Relaxed structures: C8H20Cu2I2N4S4

Hydrostatic pressure was applied to C8H20Cu2I2N4S4. The atoms and the lattice relaxed at each pressure.

C8H20Cu2I2N4S4 (P-1), relaxed in HSE06+D3 (VASP):
{"group": "P-1", "cell": {"a": 7.419, "b": 8.101, "c": 9.308, "alpha": 64.71, "beta": 80.86, "gamma": 82.54}, "sites": [["C", "2i", 0.0448, 0.4948, 0.8062], ["C", "2i", 0.1708, 0.6464, 0.7311], ["C", "2i", 0.2821, 0.9206, 0.1263], ["C", "2i", 0.3695, 0.7368, 0.2182], ["Cu", "2i", 0.4927, 0.099, 0.3217], ["H", "2i", 0.023, 0.4444, 0.719], ["H", "2i", 0.0284, 0.7724, 0.5386], ["H", "2i", 0.0879, 0.4534, 0.1533], ["H", "2i", 0.0996, 0.3836, 0.9089], ["H", "2i", 0.1636, 0.0642, 0.9218], ["H", "2i", 0.2152, 0.8834, 0.5358], ["H", "2i", 0.2263, 0.8384, 0.9602], ["H", "2i", 0.3325, 0.6939, 0.3463], ["H", "2i", 0.3356, 0.6343, 0.1822], ["H", "2i", 0.4821, 0.2562, 0.8036], ["I", "2i", 0.2945, 0.2056, 0.5519], ["N", "2i", 0.1401, 0.7723, 0.5895], ["N", "2i", 0.2104, 0.9401, 0.9987], ["S", "2i", 0.271, 0.0978, 0.1762], ["S", "2i", 0.3422, 0.6487, 0.828]]}

C8H20Cu2I2N4S4 (P-1), relaxed in rVV10 (our DFT code):
{"group": "P-1", "cell": {"a": 7.431, "b": 8.025, "c": 9.218, "alpha": 115.52, "beta": 92.96, "gamma": 98.09}, "sites": [["C", "2i", 0.0391, 0.6969, 0.1891], ["C", "2i", 0.1699, 0.6256, 0.2686], ["C", "2i", 0.2819, 0.9508, 0.8698], ["C", "2i", 0.3712, 0.0475, 0.7781], ["Cu", "2i", 0.4948, 0.5775, 0.6761], ["H", "2i", 0.0113, 0.833, 0.2768], ["H", "2i", 0.0322, 0.6967, 0.4682], ["H", "2i", 0.0919, 0.4031, 0.8559], ["H", "2i", 0.0942, 0.7102, 0.0858], ["H", "2i", 0.1618, 0.0086, 0.0781], ["H", "2i", 0.2234, 0.5924, 0.4739], ["H", "2i", 0.2251, 0.2006, 0.0391], ["H", "2i", 0.3296, 0.1836, 0.8095], ["H", "2i", 0.3422, 0.9602, 0.647], ["H", "2i", 0.4792, 0.9257, 0.1911], ["I", "2i", 0.286, 0.2275, 0.4426], ["N", "2i", 0.144, 0.6453, 0.4158], ["N", "2i", 0.2075, 0.0576, 0.9989], ["S", "2i", 0.2713, 0.7187, 0.8194], ["S", "2i", 0.3428, 0.5254, 0.1697]]}

C8H20Cu2I2N4S4 (P-1), relaxed in r2SCAN+D3(BJ) (our DFT code):
{"group": "P-1", "cell": {"a": 7.373, "b": 7.996, "c": 9.232, "alpha": 115.51, "beta": 93.39, "gamma": 97.76}, "sites": [["C", "2i", 0.0391, 0.6958, 0.1892], ["C", "2i", 0.1699, 0.6244, 0.269], ["C", "2i", 0.2857, 0.949, 0.8709], ["C", "2i", 0.3748, 0.0492, 0.7834], ["Cu", "2i", 0.4942, 0.5744, 0.6725], ["H", "2i", 0.013, 0.8325, 0.2755], ["H", "2i", 0.0334, 0.698, 0.4664], ["H", "2i", 0.0926, 0.4023, 0.8537], ["H", "2i", 0.093, 0.7058, 0.0855], ["H", "2i", 0.1637, 0.9995, 0.0743], ["H", "2i", 0.2242, 0.5937, 0.4733], ["H", "2i", 0.2286, 0.195, 0.0423], ["H", "2i", 0.3346, 0.1862, 0.8185], ["H", "2i", 0.3446, 0.9652, 0.653], ["H", "2i", 0.4756, 0.927, 0.1868], ["I", "2i", 0.2923, 0.2357, 0.4459], ["N", "2i", 0.1448, 0.6464, 0.4154], ["N", "2i", 0.2114, 0.0526, 0.9997], ["S", "2i", 0.2754, 0.7171, 0.816], ["S", "2i", 0.341, 0.5215, 0.1718]]}

C8H20Cu2I2N4S4 (P-1), relaxed in r2SCAN+rVV10 (our DFT code):
{"group": "P-1", "cell": {"a": 7.373, "b": 7.929, "c": 9.245, "alpha": 115.2, "beta": 93.67, "gamma": 97.46}, "sites": [["C", "2i", 0.0363, 0.6962, 0.1874], ["C", "2i", 0.1686, 0.6268, 0.2693], ["C", "2i", 0.2873, 0.9481, 0.8734], ["C", "2i", 0.3786, 0.0546, 0.7912], ["Cu", "2i", 0.4945, 0.5719, 0.6675], ["H", "2i", 0.0109, 0.8352, 0.271], ["H", "2i", 0.0341, 0.7054, 0.4671], ["H", "2i", 0.0884, 0.702, 0.0817], ["H", "2i", 0.0956, 0.4018, 0.8526], ["H", "2i", 0.1625, 0.9897, 0.0732], ["H", "2i", 0.2262, 0.6017, 0.4763], ["H", "2i", 0.2309, 0.1922, 0.0494], ["H", "2i", 0.3429, 0.1955, 0.8325], ["H", "2i", 0.3455, 0.9771, 0.6607], ["H", "2i", 0.4718, 0.9281, 0.1819], ["I", "2i", 0.2934, 0.2326, 0.4467], ["N", "2i", 0.1454, 0.6526, 0.4165], ["N", "2i", 0.2133, 0.0484, 0.0031], ["S", "2i", 0.274, 0.7128, 0.811], ["S", "2i", 0.3389, 0.5209, 0.1732]]}

C8H20Cu2I2N4S4 (P-1), at 2 GPa, relaxed in HSE06+D3 (VASP):
{"group": "P-1", "cell": {"a": 7.16, "b": 7.626, "c": 8.992, "alpha": 114.14, "beta": 92.81, "gamma": 96.77}, "sites": [["C", "2i", 0.0271, 0.7095, 0.1876], ["C", "2i", 0.1656, 0.6368, 0.2686], ["C", "2i", 0.2762, 0.9558, 0.8827], ["C", "2i", 0.3759, 0.0645, 0.799], ["Cu", "2i", 0.4843, 0.5695, 0.6725], ["H", "2i", 0.0033, 0.8543, 0.2709], ["H", "2i", 0.0293, 0.7159, 0.4731], ["H", "2i", 0.0761, 0.7099, 0.0752], ["H", "2i", 0.1079, 0.3875, 0.8448], ["H", "2i", 0.1499, 0.9996, 0.0895], ["H", "2i", 0.2281, 0.2083, 0.0656], ["H", "2i", 0.2286, 0.6089, 0.4791], ["H", "2i", 0.3326, 0.9971, 0.6677], ["H", "2i", 0.355, 0.216, 0.8503], ["H", "2i", 0.4728, 0.9395, 0.1864], ["I", "2i", 0.2988, 0.2258, 0.4485], ["N", "2i", 0.144, 0.6618, 0.419], ["N", "2i", 0.2077, 0.0605, 0.0187], ["S", "2i", 0.2473, 0.7136, 0.8129], ["S", "2i", 0.3391, 0.5285, 0.1659]]}

C8H20Cu2I2N4S4 (P-1), at 2 GPa, relaxed in rVV10 (our DFT code):
{"group": "P-1", "cell": {"a": 7.118, "b": 7.749, "c": 8.932, "alpha": 114.24, "beta": 93.19, "gamma": 98.26}, "sites": [["C", "2i", 0.0278, 0.7052, 0.1861], ["C", "2i", 0.1683, 0.6338, 0.2671], ["C", "2i", 0.2765, 0.953, 0.8754], ["C", "2i", 0.3732, 0.0565, 0.7844], ["Cu", "2i", 0.4851, 0.5706, 0.673], ["H", "2i", 0.0064, 0.1593, 0.7245], ["H", "2i", 0.0356, 0.7115, 0.4768], ["H", "2i", 0.0834, 0.7228, 0.0803], ["H", "2i", 0.1058, 0.4019, 0.8618], ["H", "2i", 0.1542, 0.006, 0.0894], ["H", "2i", 0.228, 0.2082, 0.054], ["H", "2i", 0.2363, 0.6048, 0.4804], ["H", "2i", 0.3345, 0.9774, 0.6503], ["H", "2i", 0.3419, 0.202, 0.8253], ["H", "2i", 0.4711, 0.9298, 0.1916], ["I", "2i", 0.2865, 0.2173, 0.4424], ["N", "2i", 0.1499, 0.6577, 0.4203], ["N", "2i", 0.2065, 0.0607, 0.011], ["S", "2i", 0.2519, 0.7116, 0.816], ["S", "2i", 0.3429, 0.5269, 0.1618]]}

C8H20Cu2I2N4S4 (P-1), at 2 GPa, relaxed in r2SCAN+rVV10 (our DFT code):
{"group": "P-1", "cell": {"a": 7.071, "b": 7.579, "c": 8.941, "alpha": 113.74, "beta": 93.56, "gamma": 96.75}, "sites": [["C", "2i", 0.0235, 0.7083, 0.183], ["C", "2i", 0.1664, 0.6392, 0.2674], ["C", "2i", 0.2784, 0.9532, 0.8824], ["C", "2i", 0.3791, 0.0679, 0.8025], ["Cu", "2i", 0.4845, 0.5673, 0.6675], ["H", "2i", 0.0018, 0.1462, 0.7357], ["H", "2i", 0.0348, 0.7264, 0.4751], ["H", "2i", 0.0705, 0.7059, 0.0686], ["H", "2i", 0.1128, 0.3908, 0.8485], ["H", "2i", 0.1501, 0.9882, 0.0877], ["H", "2i", 0.2313, 0.2029, 0.0706], ["H", "2i", 0.2382, 0.6203, 0.4834], ["H", "2i", 0.3371, 0.0029, 0.67], ["H", "2i", 0.3553, 0.219, 0.8554], ["H", "2i", 0.467, 0.9326, 0.1802], ["I", "2i", 0.2983, 0.2219, 0.4477], ["N", "2i", 0.15, 0.6709, 0.421], ["N", "2i", 0.2094, 0.054, 0.02], ["S", "2i", 0.2487, 0.7076, 0.807], ["S", "2i", 0.34, 0.5247, 0.1652]]}
